Relaxed structures: Cu2TlInS4

In Cu2TlInS4, one Tl atom in 4 was replaced by Si or Sn. All runs used one cell of 32 atoms, in which the atoms and the lattice relaxed.

Cu2TlInS4 (I-4), relaxed in r2SCAN (VASP):
{"group": "I-4", "cell": {"a": 5.573, "c": 11.199}, "sites": [["Cu", "2b", 0, 0, 0.5], ["Cu", "2c", 0, 0.5, 0.25], ["In", "2d", 0, 0.5, 0.75], ["S", "8g", 0.213, 0.7575, 0.3718], ["Tl", "2a", 0, 0, 0]]}

Cu2TlInS4 (I-4), relaxed in PBEsol (VASP):
{"group": "I-4", "cell": {"a": 5.535, "c": 11.112}, "sites": [["Cu", "2b", 0, 0, 0.5], ["Cu", "2c", 0, 0.5, 0.25], ["In", "2d", 0, 0.5, 0.75], ["S", "8g", 0.2095, 0.757, 0.3719], ["Tl", "2a", 0, 0, 0]]}

Si substituting for Tl in Cu2TlInS4 (I-4), 1 in 4, relaxed in r2SCAN (VASP):
{"group": "I-4", "cell": {"a": 7.838, "c": 22.217}, "sites": [["Cu", "4e", 0, 0, 0.2602], ["Cu", "4f", 0, 0.5, 0.5022], ["Cu", "8g", 0.2388, 0.7569, 0.8777], ["In", "8g", 0.2364, 0.2503, 0.8756], ["S", "8g", 0.0106, 0.2339, 0.0535], ["S", "8g", 0.0144, 0.7647, 0.3221], ["S", "8g", 0.0164, 0.2763, 0.5645], ["S", "8g", 0.0175, 0.7861, 0.8113], ["Si", "2a", 0, 0, 0], ["Tl", "2b", 0, 0, 0.5], ["Tl", "2c", 0, 0.5, 0.25], ["Tl", "2d", 0, 0.5, 0.75]]}

Si substituting for Tl in Cu2TlInS4 (I-4), 1 in 4, relaxed in PBEsol (VASP):
{"group": "I-4", "cell": {"a": 7.765, "c": 22.102}, "sites": [["Cu", "4e", 0, 0, 0.2602], ["Cu", "4f", 0, 0.5, 0.5006], ["Cu", "8g", 0.2378, 0.7597, 0.8782], ["In", "8g", 0.2373, 0.2511, 0.8754], ["S", "8g", 0.0119, 0.2381, 0.0538], ["S", "8g", 0.0177, 0.7654, 0.3216], ["S", "8g", 0.0188, 0.278, 0.5645], ["S", "8g", 0.0188, 0.7873, 0.8109], ["Si", "2a", 0, 0, 0], ["Tl", "2b", 0, 0, 0.5], ["Tl", "2c", 0, 0.5, 0.25], ["Tl", "2d", 0, 0.5, 0.75]]}

Sn substituting for Tl in Cu2TlInS4 (I-4), 1 in 4, spin-polarized, relaxed in r2SCAN (VASP):
{"group": "I-4", "cell": {"a": 7.888, "c": 22.403}, "sites": [["Cu", "4e", 0, 0, 0.2512], ["Cu", "4f", 0, 0.5, 0.5007], ["Cu", "8g", 0.2464, 0.7512, 0.8756], ["In", "8g", 0.2475, 0.7501, 0.6258], ["S", "8g", 0.0126, 0.2709, 0.0629], ["S", "8g", 0.0139, 0.7755, 0.814], ["S", "8g", 0.0149, 0.2736, 0.5644], ["S", "8g", 0.0168, 0.7724, 0.3152], ["Sn", "2a", 0, 0, 0], ["Tl", "2b", 0, 0, 0.5], ["Tl", "2c", 0, 0.5, 0.25], ["Tl", "2d", 0, 0.5, 0.75]]}

Sn substituting for Tl in Cu2TlInS4 (I-4), 1 in 4, spin-polarized, relaxed in PBEsol (VASP):
{"group": "I-4", "cell": {"a": 7.84, "c": 22.22}, "sites": [["Cu", "4e", 0, 0, 0.2508], ["Cu", "4f", 0, 0.5, 0.5012], ["Cu", "8g", 0.2475, 0.2475, 0.1243], ["In", "8g", 0.2478, 0.7508, 0.6258], ["S", "8g", 0.0139, 0.2748, 0.0632], ["S", "8g", 0.0158, 0.7762, 0.8142], ["S", "8g", 0.0171, 0.2738, 0.5645], ["S", "8g", 0.0188, 0.7741, 0.3146], ["Sn", "2a", 0, 0, 0], ["Tl", "2b", 0, 0, 0.5], ["Tl", "2c", 0, 0.5, 0.25], ["Tl", "2d", 0, 0.5, 0.75]]}
